Relaxed structures: HfZrO4

One point defect at a time was put into HfZrO4: Zr vacancy; O interstitial. The perfect cell has 24 atoms. Its lattice was held, and the atoms relaxed.

A neutral Zr vacancy in HfZrO4 (Pc), 24-atom cell, relaxed in PBE (VASP):
23
Lattice="4.2732 0 5.2717 -5.1664 5.217 0.0045 -5.1664 -5.217 0.0045" pbc="T T T"
O -7.505 0.08 0.078
O -2.663 2.684 0.084
O -2.245 -0.014 0.212
O -5.488 -2.313 0.861
O -5.647 3.003 0.864
Zr -3.872 -1.013 1.091
Zr -3.873 4.099 1.134
O 0.046 0.467 1.508
Hf -1.694 1.513 1.549
Hf -6.939 1.52 1.568
O -5.157 0.428 1.852
O -3.159 -2.433 2.451
O -7.803 -0.14 2.624
O -3.401 2.62 2.581
O -2.769 0.042 2.782
O -1.162 2.263 3.401
O -0.986 -3.075 3.498
Zr -4.379 1.112 3.79
Hf -2.253 -1.557 4.118
Hf -2.225 3.802 4.193
O -5.547 -0.511 4.419
O -0.516 -0.595 4.525
O 1.462 -2.63 5.166

A neutral O interstitial in HfZrO4 (Pc), 24-atom cell, relaxed in PBE (VASP):
25
Lattice="4.2732 0 5.2717 -5.1664 5.217 0.0045 -5.1664 -5.217 0.0045" pbc="T T T"
O -7.513 0.025 0.139
O -2.381 0.099 0.078
O -5.373 2.449 0.469
O -5.618 -2.19 0.743
Zr -3.908 -1.076 1.098
Zr -3.921 4.133 1.123
O -0.862 -1.675 1.245
Hf -1.664 1.563 1.495
Hf -6.893 1.455 1.614
O 0.122 0.551 1.783
O -5.182 0.295 1.926
O -3.252 -2.57 2.535
O -3.293 2.635 2.519
O -2.752 -0.022 2.749
O -7.938 -0.06 2.76
O -0.922 2.281 3.312
O -0.938 -3.091 3.473
Zr 0.765 1.139 3.723
Zr -4.372 1.032 3.766
Hf -2.102 -1.534 4.153
Hf -2.165 3.68 4.183
O -0.424 -0.385 4.44
O -5.61 -0.468 4.528
O 1.508 2.616 5.142
O 1.488 -2.66 5.16
